Cubic Tl3RuF6 from first principles

This crystal was modelled from Tl3TiF6 (Fm-3m) by replacing Ti by Ru.

How was it computed?
PBE: plane-wave DFT (GPAW), gave the structure
SevenNet-l3i5: machine-learned potential, relaxed for itself

Computing times, on virtual CPUs of a shared server
Method | k-points | One run
PBE (GPAW) | 6×6×6 | 2.1 min on 4 CPUs
SevenNet-l3i5 | n/a | under 1 s on 1 CPU
One run is the wall time to compute the 10-atom cell from scratch, at fixed geometry with those k-points, plus any analysis of its bands, orbitals and charges, which differs between methods.

A machine-learned potential finds that this structure, once disturbed, distorts and gains at least 37 meV per atom. The density of states is a broadened average over interpolated bands, and can be 20% or more from the value at the Fermi level itself. PBE often misses the gap of magnetic compounds like this one. The spins were started parallel, and another order may lie lower.

Where are the atoms?
The crystal is cubic, Fm-3m (No. 225), with a = 9.262 Å. Its sites are F 24e (0, 0, 0.217); Ru 4a (0, 0, 0); Tl 4b (0, 0, 1/2), 8c (1/4, 1/4, 1/4).

What is known of its stability?
At 0 K, SevenNet-l3i5 finds it unstable against strain.

What does the calculation predict?
Method | Formation energy (eV/atom) | Spin moment per atom (μB) | Volume per atom (Å³) | Density of states at E_F (states/eV per atom)
PBE | −1.680 | 0.10 | 19.86 | 0.75
SevenNet-l3i5 | −1.741 | n/a | 20.34 | n/a

It has no band gap in PBE, and the states at the Fermi level are mainly Ru d.